Relaxed structures: Cu2ZnSiTe4

In Cu2ZnSiTe4, every Te atom was replaced by S or Se. Each began in the structure of Cu2ZnSiTe4, and the atoms and the lattice relaxed within its symmetry.

Cu2ZnSiTe4 (I-42m), relaxed in LDA (GPAW):
{"group": "I-42m", "cell": {"a": 5.867, "c": 11.652}, "sites": [["Cu", "4d", 0, 0.5, 0.25], ["Si", "2b", 0, 0, 0.5], ["Te", "8i", 0.2446, 0.2446, 0.6311], ["Zn", "2a", 0, 0, 0]]}

Cu2ZnSiSe4 (I-42m), relaxed in LDA (GPAW):
{"group": "I-42m", "cell": {"a": 5.442, "c": 10.882}, "sites": [["Cu", "4d", 0, 0.5, 0.25], ["Se", "8i", 0.2397, 0.2397, 0.627], ["Si", "2b", 0, 0, 0.5], ["Zn", "2a", 0, 0, 0]]}
